Relaxed structures: FeCo2Ni2

In FeCo2Ni2, a fraction x of the Ni atoms was replaced by Pd. Every composition used one cell of 15 atoms with 6 of these sites, and the atoms and the lattice relaxed.

FeCo2Ni2 (Cm), spin-polarized, relaxed in PBEsol:
{"group": "Cm", "cell": {"a": 4.244, "b": 2.45, "c": 10.224, "beta": 97.97}, "sites": [["Co", "2a", 0.0008, 0, 0.0026], ["Co", "2a", 0.2997, 0.5, 0.3992], ["Fe", "2a", 0.0998, 0.5, 0.7992], ["Ni", "2a", 0.1994, 0, 0.598], ["Ni", "2a", 0.4003, 0, 0.201]]}

FeCo2Pd2 (Cm), spin-polarized, relaxed in PBEsol:
{"group": "Cm", "cell": {"a": 4.571, "b": 2.632, "c": 10.559, "beta": 99.16}, "sites": [["Co", "2a", 0.3004, 0.5, 0.399], ["Co", "2a", 0.4764, 0.5, 0.991], ["Fe", "2a", 0.1212, 0.5, 0.8099], ["Pd", "2a", 0.2076, 0, 0.6034], ["Pd", "2a", 0.3944, 0, 0.1967]]}
